Relaxed structures: In8P3As5

The amount of Sn in In8P3As5 was varied, by putting it in place of one In atom (site 5 of 5) in cells of 32 and 16 atoms. In each cell the atoms and the lattice relaxed.

Sn substituting for In (site 5 of 5) in In8P3As5 (P2), 6.25% Sn, relaxed in r2SCAN (VASP):
32
Lattice="-4.3 0 8.5368 8.5829 6.0516 -0.0012 -8.5829 6.0516 0.0012" pbc="T T T"
P 0 1.523 0
In 2.109 2.995 0.046
As -4.283 7.567 0.009
P 0 7.564 0
In 2.097 9.062 0.03
P -6.469 4.541 2.113
P 2.13 4.545 2.114
As -2.132 4.557 2.109
In -4.363 6.01 2.136
In 4.254 5.997 2.104
In -8.552 6.059 2.075
In 0.062 6.076 2.093
As -2.129 10.591 2.125
Sn -2.15 2.988 4.268
In -6.459 3.145 4.269
In 2.159 3.145 4.268
As -8.517 7.558 4.272
As -4.344 7.569 4.269
As 0.044 7.569 4.268
As 4.217 7.558 4.265
In -2.15 9.038 4.268
P -6.43 4.545 6.423
P 2.169 4.541 6.423
As -2.168 4.557 6.428
In -8.554 5.997 6.433
In 0.063 6.01 6.4
In -4.362 6.076 6.444
As -2.171 10.591 6.411
In 4.252 6.059 6.462
In -6.409 2.995 8.491
As -0.017 7.567 8.528
In -6.397 9.062 8.506

Sn substituting for In (site 5 of 5) in In8P3As5 (P2), 6.25% Sn, relaxed in PBEsol (VASP):
32
Lattice="-4.283 0 8.5081 8.5475 6.0289 -0.0019 -8.5475 6.0289 0.0019" pbc="T T T"
P 0 1.52 0
In 2.103 2.981 0.048
As -4.26 7.537 0.012
P 0 7.531 0
In 2.082 9.028 0.032
P -6.447 4.526 2.104
As -2.123 4.537 2.102
P 2.122 4.529 2.103
In -8.517 6.042 2.067
In -4.348 5.983 2.132
In 4.239 5.973 2.093
In 0.064 6.053 2.086
As -2.117 10.548 2.12
As 4.195 7.529 4.247
Sn -2.141 2.973 4.254
In -6.431 3.145 4.255
In 2.148 3.145 4.253
As -8.478 7.529 4.261
As -4.334 7.54 4.255
As 0.051 7.54 4.254
In -2.141 8.997 4.254
P -6.405 4.529 6.405
As -2.16 4.537 6.407
P 2.164 4.526 6.404
In -8.522 5.973 6.415
In 0.065 5.983 6.377
In 4.234 6.042 6.441
In -4.347 6.053 6.422
As -2.166 10.548 6.389
In -6.386 2.981 8.461
As -0.022 7.537 8.496
In -6.365 9.028 8.476

Sn substituting for In (site 5 of 5) in In8P3As5 (P2), 12.5% Sn, relaxed in r2SCAN (VASP):
16
Lattice="0 -6.0599 0 -8.6169 0 0.0022 -4.2989 0 -8.5639" pbc="T T T"
In -10.805 -3.053 -8.533
In -4.239 -6.041 -6.479
P -10.786 -1.52 -6.454
As -6.438 -1.492 -6.441
In -8.676 -0.046 -6.441
As -8.714 -4.557 -4.281
As -4.202 -4.557 -4.281
Sn -6.458 -3.095 -4.281
In -2.149 -2.891 -4.282
In -8.677 -6.041 -2.083
As -6.478 -1.492 -2.121
P -2.13 -1.52 -2.108
In -4.24 -0.046 -2.12
As -4.308 -4.538 0.001
P 0 -4.535 0
In -2.111 -3.053 -0.029

Sn substituting for In (site 5 of 5) in In8P3As5 (P2), 12.5% Sn, relaxed in PBEsol (VASP):
16
Lattice="0 -6.0342 0 -8.5709 0 0.0028 -4.2753 0 -8.5464" pbc="T T T"
In -10.749 -3.041 -8.508
In -4.218 -6.013 -6.467
P -10.73 -1.51 -6.441
As -6.402 -1.494 -6.43
In -8.627 -0.048 -6.429
As -8.665 -4.539 -4.273
As -4.181 -4.539 -4.27
Sn -6.423 -3.079 -4.272
In -2.138 -2.863 -4.273
In -8.628 -6.013 -2.077
As -6.444 -1.494 -2.114
P -2.116 -1.51 -2.103
In -4.22 -0.048 -2.115
As -4.285 -4.521 0.001
P 0 -4.52 0
In -2.097 -3.041 -0.035
